Relaxed structures: ZrSiO4

The amount of Ga in ZrSiO4 was varied, by putting it in place of one Si atom in cells of 36 and 24 atoms. In each cell the atoms and the lattice relaxed.

ZrSiO4 (C2), relaxed in r2SCAN:
{"group": "C2", "cell": {"a": 9.606, "b": 4.19, "c": 9.759, "beta": 94.98}, "sites": [["O", "2a", 0, 0.5511, 0], ["O", "2b", 0, 0.2401, 0.5], ["O", "4c", 0.1513, 0.5318, 0.6973], ["O", "4c", 0.1911, 0.055, 0.9319], ["O", "4c", 0.2191, 0.5932, 0.4333], ["Si", "4c", 0.1586, 0.3642, 0.5497], ["Zr", "4c", 0.1626, 0.5603, 0.9]]}

Ga substituting for Si in ZrSiO4 (C2), 16.7% Ga, spin-polarized, relaxed in r2SCAN:
36
Lattice="-0.2292 -6.1988 -4.9515 0.2459 -6.1992 4.9521 -9.8396 0.0136 -0.1582" pbc="T T T"
Zr -8.999 -8.039 -3.481
Si -5.589 -4.558 -3.44
O -9.273 -5.973 -3.15
O -4.411 -7.899 -2.956
O -4.488 -3.545 -2.785
O -5.642 -5.766 -2.362
O -0.753 -8.057 -1.975
O -0.743 -3.92 -1.964
Si -4.476 -6.76 -1.783
O -3.036 -6.027 -1.755
Zr -1.067 -5.979 -1.674
Zr -1.023 -10.111 -1.607
O -3.011 -10.177 -1.498
Si -4.459 -2.567 -1.48
O -2.968 -2.021 -1.284
O -4.816 -7.341 -0.314
O -9.78 -10.114 -0.18
O -9.698 -1.848 -0.201
O -4.962 -3.211 -0.059
O -4.904 -11.221 0
O -0.23 -6.004 0.037
O -6.968 -6.02 1.145
Ga -5.351 -6.741 1.299
O -6.796 -10.07 1.417
Zr -8.873 -5.965 1.397
O -6.805 -2.037 1.412
Zr -8.786 -10.084 1.458
Si -5.341 -2.699 1.46
O -9.118 -8.04 1.77
O -9.136 -3.91 1.769
O -4.003 -5.997 2.416
O -5.363 -3.874 2.595
O -5.331 -7.616 3.01
O -0.544 -5.993 3.043
Zr -0.766 -8.042 3.379
Si -4.223 -4.686 3.426

Ga substituting for Si in ZrSiO4 (C2), 16.7% Ga, spin-polarized, relaxed in PBEsol:
36
Lattice="-0.2383 -6.1897 -4.9717 0.2528 -6.1875 4.9693 -9.8199 0.0118 -0.1757" pbc="T T T"
Zr -9.003 -8.029 -3.523
Si -5.59 -4.551 -3.456
O -9.281 -5.968 -3.207
O -4.397 -7.889 -2.968
O -4.479 -3.537 -2.803
O -5.649 -5.76 -2.368
O -0.746 -8.046 -1.982
O -0.735 -3.917 -1.97
Si -4.467 -6.747 -1.786
O -3.018 -6.014 -1.765
Zr -1.056 -5.971 -1.687
Zr -1.012 -10.097 -1.624
O -2.997 -10.158 -1.521
Si -4.452 -2.557 -1.491
O -2.947 -2.022 -1.297
O -4.799 -7.332 -0.31
O -9.763 -10.1 -0.211
O -9.674 -1.853 -0.23
O -4.954 -3.204 -0.062
O -4.893 -11.2 -0.005
O -0.212 -5.996 0.017
O -6.965 -6.017 1.148
Ga -5.336 -6.722 1.307
Zr -8.784 -10.07 1.434
O -6.802 -10.059 1.415
Zr -8.866 -5.959 1.378
O -6.806 -2.027 1.415
Si -5.333 -2.688 1.463
O -9.115 -8.031 1.738
O -9.127 -3.906 1.74
O -3.975 -5.99 2.426
O -5.367 -3.871 2.601
O -5.323 -7.592 3.023
O -0.528 -5.984 3.052
Zr -0.747 -8.031 3.384
Si -4.21 -4.674 3.433

Ga substituting for Si in ZrSiO4 (C2), 25% Ga, spin-polarized, relaxed in r2SCAN:
24
Lattice="0.2064 2.0589 5.0385 -0.2001 6.1662 -5.0349 -9.8999 4.1061 -0.0908" pbc="T T T"
Si -5.63 7.735 -3.485
O -7.122 8.331 -3.522
Zr -9.113 8.386 -3.406
O -9.361 10.453 -3.041
O -4.63 8.733 -2.671
O -5.564 6.389 -2.574
O -0.742 4.289 -1.91
Si -4.389 5.544 -1.813
O -2.979 6.325 -1.766
Zr -0.996 6.368 -1.565
O -4.809 5.006 -0.368
O -4.969 9.481 0.004
O -0.062 6.267 0.124
O -0.249 2.314 0.223
O -7.053 6.302 1.046
Ga -5.414 5.639 1.194
Zr -8.898 6.374 1.596
O -3.948 6.36 2.135
O -9.112 8.403 2.078
O -5.376 4.844 2.917
O -0.472 2.241 3.231
Si -4.316 3.715 3.515
Zr -0.824 4.296 3.523
O -2.791 4.188 3.583

Ga substituting for Si in ZrSiO4 (C2), 25% Ga, spin-polarized, relaxed in PBEsol:
24
Lattice="0.2317 2.0649 5.067 -0.2109 6.1637 -5.0555 -9.9046 4.0905 -0.1295" pbc="T T T"
Zr -9.155 8.365 -3.554
O -7.175 8.284 -3.478
Si -5.664 7.718 -3.42
O -9.407 10.428 -3.219
O -4.675 8.732 -2.599
O -5.586 6.369 -2.501
O -0.763 4.285 -2.02
Si -4.384 5.555 -1.731
O -2.967 6.343 -1.734
Zr -0.979 6.369 -1.663
O -4.767 5.042 -0.26
O -9.881 10.409 -0.152
O -0.079 2.246 -0.013
O -4.955 9.476 0.096
O -7.026 6.308 1.146
Ga -5.375 5.67 1.312
Zr -8.916 6.347 1.455
O -9.207 8.384 1.848
O -3.899 6.359 2.265
O -5.354 4.868 3.039
O -0.504 2.237 3.079
Zr -0.81 4.288 3.417
Si -4.306 3.713 3.616
O -2.76 4.149 3.663
